V3Si4As2 (C222)

The starting structure is that of VSi2 (P6_222), with 1/3 of the Si replaced by As in one ordered arrangement.

Structure relaxed by PBEsol in the program GPAW. Relaxed separately: the machine-learned potential PET-MAD-S 1.6.

Computing times, on virtual CPUs of a shared server
Method | k-points | One run
PBEsol (GPAW) | 8×8×5 | 3.6 min on 2 CPUs
PET-MAD-S 1.6 | n/a | under 1 s on 1 CPU
One run is the wall time to compute the 9-atom cell from scratch, at fixed geometry with those k-points, plus any analysis of its bands, orbitals and charges, which differs between methods.

The density of states is a broadened average over interpolated bands, and can be 20% or more from the value at the Fermi level itself.

Property | Method and value
Formation energy (eV/atom) | PBEsol gives −0.418, PET-MAD-S 1.6 gives −0.279
Volume per atom (Å³) | PBEsol gives 13.17, PET-MAD-S 1.6 gives 13.19
Bulk modulus (GPa) | PET-MAD-S 1.6 gives 157
Density of states at E_F (states/eV per atom) | PBEsol gives 0.40

It has no band gap in PBEsol, and the states at the Fermi level are mainly V d.

At 0 K, PET-MAD-S 1.6 finds no imaginary vibration in a supercell of 72 atoms.

The crystal is orthorhombic (C222). Its primitive cell in POSCAR format:
V3Si4As2
1.0
2.3036 -3.9869 0
2.3036 3.9869 0
0 0 6.4512
Si V As
4 3 2
Direct
0.3359 0.1715 0.8417
0.8285 0.6641 0.1583
0.6641 0.8285 0.8417
0.1715 0.3359 0.1583
0.5 0 0.1704
0 0.5 0.8296
0.5 0.5 0.5
0.1631 0.8369 0.5
0.8369 0.1631 0.5